Relaxed structures: ZrS2

In ZrS2, a fraction x of the S atoms was replaced by Se. Every composition used one cell of 12 atoms with 8 of these sites, and the atoms and the lattice relaxed.

ZrS2 (Fd-3m), relaxed in PBEsol (GPAW):
{"group": "Fd-3m", "origin": 2, "cell": {"a": 10.281}, "sites": [["S", "32e", 0.0022, 0.0022, 0.2478], ["Zr", "16c", 0, 0, 0]]}

Zr4SeS7 (R3m), relaxed in r2SCAN (VASP):
{"group": "R3m", "cell": {"a": 7.456, "c": 18.086}, "sites": [["S", "3a", 0, 0, 0.3781], ["S", "9b", 0.0147, 0.5073, 0.3764], ["S", "9b", 0.1737, 0.3473, 0.206], ["Se", "3a", 0, 0, 0.8793], ["Zr", "3a", 0, 0, 0.6242], ["Zr", "9b", 0.0026, 0.5013, 0.1237]]}

Zr4SeS7 (R3m), relaxed in PBEsol (GPAW):
{"group": "R3m", "cell": {"a": 7.324, "c": 17.769}, "sites": [["S", "3a", 0, 0, 0.3761], ["S", "9b", 0.0089, 0.5045, 0.3756], ["S", "9b", 0.1707, 0.3415, 0.2067], ["Se", "3a", 0, 0, 0.8819], ["Zr", "3a", 0, 0, 0.6242], ["Zr", "9b", 0.0026, 0.5013, 0.1237]]}

Zr4SeS7 (R3m), relaxed in HSE06 (VASP):
{"group": "R3m", "cell": {"a": 7.441, "c": 18.051}, "sites": [["S", "3a", 0, 0, 0.3785], ["S", "9b", 0.0155, 0.5078, 0.3765], ["S", "9b", 0.174, 0.3481, 0.2059], ["Se", "3a", 0, 0, 0.879], ["Zr", "3a", 0, 0, 0.6242], ["Zr", "9b", 0.0026, 0.5013, 0.1238]]}

ZrSeS (Imma), relaxed in r2SCAN (VASP):
{"group": "Imma", "cell": {"a": 7.462, "b": 7.656, "c": 10.597}, "sites": [["S", "8h", 0, 0.0183, 0.7578], ["Se", "8i", 0.2453, 0.25, 0.4954], ["Zr", "4a", 0, 0, 0], ["Zr", "4d", 0.25, 0.25, 0.75]]}

ZrSeS (Imma), relaxed in PBEsol (GPAW):
{"group": "Imma", "cell": {"a": 7.316, "b": 7.508, "c": 10.381}, "sites": [["S", "8h", 0, 0.0137, 0.255], ["Se", "8i", 0.2398, 0.25, 0.9923], ["Zr", "4b", 0, 0, 0.5], ["Zr", "4c", 0.25, 0.25, 0.25]]}

ZrSeS (Imma), relaxed in HSE06 (VASP):
{"group": "Imma", "cell": {"a": 7.444, "b": 7.635, "c": 10.578}, "sites": [["S", "8h", 0, 0.0187, 0.7418], ["Se", "8i", 0.2456, 0.25, 0.0043], ["Zr", "4b", 0, 0, 0.5], ["Zr", "4d", 0.25, 0.25, 0.75]]}

ZrSeS (Imma), relaxed in LDA (SIESTA):
{"group": "Imma", "cell": {"a": 7.269, "b": 7.477, "c": 10.306}, "sites": [["S", "8h", 0, 0.0127, 0.7458], ["Se", "8i", 0.238, 0.25, 0.0091], ["Zr", "4b", 0, 0, 0.5], ["Zr", "4d", 0.25, 0.25, 0.75]]}

Zr4Se7S (R3m), relaxed in r2SCAN (VASP):
{"group": "R3m", "cell": {"a": 7.619, "c": 18.834}, "sites": [["S", "3a", 0, 0, 0.1348], ["Se", "3a", 0, 0, 0.6226], ["Se", "9b", 0.0012, 0.5006, 0.1244], ["Se", "9b", 0.1668, 0.3335, 0.9577], ["Zr", "3a", 0, 0, 0.3746], ["Zr", "9b", 0.0031, 0.5016, 0.8739]]}

Zr4Se7S (R3m), relaxed in PBEsol (GPAW):
{"group": "R3m", "cell": {"a": 7.453, "c": 18.438}, "sites": [["S", "3a", 0, 0, 0.1322], ["Se", "3a", 0, 0, 0.6259], ["Se", "9b", 0.0086, 0.5043, 0.6251], ["Se", "9b", 0.17, 0.3401, 0.4564], ["Zr", "3a", 0, 0, 0.3754], ["Zr", "9b", 0.0035, 0.5018, 0.874]]}

Zr4Se7S (R3m), relaxed in HSE06 (VASP):
{"group": "R3m", "cell": {"a": 7.599, "c": 18.788}, "sites": [["S", "3a", 0, 0, 0.135], ["Se", "3a", 0, 0, 0.6224], ["Se", "9b", 0.0015, 0.5008, 0.1245], ["Se", "9b", 0.167, 0.334, 0.9577], ["Zr", "3a", 0, 0, 0.3745], ["Zr", "9b", 0.0031, 0.5015, 0.8739]]}

ZrSe2 (Fd-3m), relaxed in r2SCAN (VASP):
{"group": "Fd-3m", "origin": 2, "cell": {"a": 10.856}, "sites": [["Se", "32e", 0.0013, 0.0013, 0.2487], ["Zr", "16c", 0, 0, 0]]}

ZrSe2 (Fd-3m), relaxed in PBEsol (GPAW):
{"group": "Fd-3m", "origin": 2, "cell": {"a": 10.618}, "sites": [["Se", "32e", 0.0018, 0.0018, 0.7482], ["Zr", "16c", 0, 0, 0]]}

ZrSe2 (Fd-3m), relaxed in HSE06 (VASP):
{"group": "Fd-3m", "origin": 2, "cell": {"a": 10.827}, "sites": [["Se", "32e", 0.0014, 0.0014, 0.2486], ["Zr", "16c", 0, 0, 0]]}

ZrSe2 (Fd-3m), relaxed in LDA (SIESTA):
{"group": "Fd-3m", "origin": 2, "cell": {"a": 10.588}, "sites": [["Se", "32e", 0.0023, 0.0023, 0.7477], ["Zr", "16c", 0, 0, 0]]}
